Relaxed structures: HfSnP2Br2

In HfSnP2Br2, every Br atom was replaced by Cl or I. Each began in the structure of HfSnP2Br2, and the atoms and the lattice relaxed within its symmetry.

HfSnP2Cl2 (Pm), held on the lattice of HfSnP2Br2, relaxed in PBE+D3(BJ) (VASP):
{"group": "Pm", "cell": {"a": 5.69, "b": 3.778, "c": 6.857, "beta": 91.91}, "sites": [["Cl", "1a", 0.7647, 0, 0.2875], ["Cl", "1b", 0.2273, 0.5, 0.1381], ["Hf", "1a", 0.966, 0, 0.9742], ["P", "1a", 0.2996, 0, 0.6957], ["P", "1b", 0.7082, 0.5, 0.8222], ["Sn", "1b", 0.0343, 0.5, 0.5822]]}
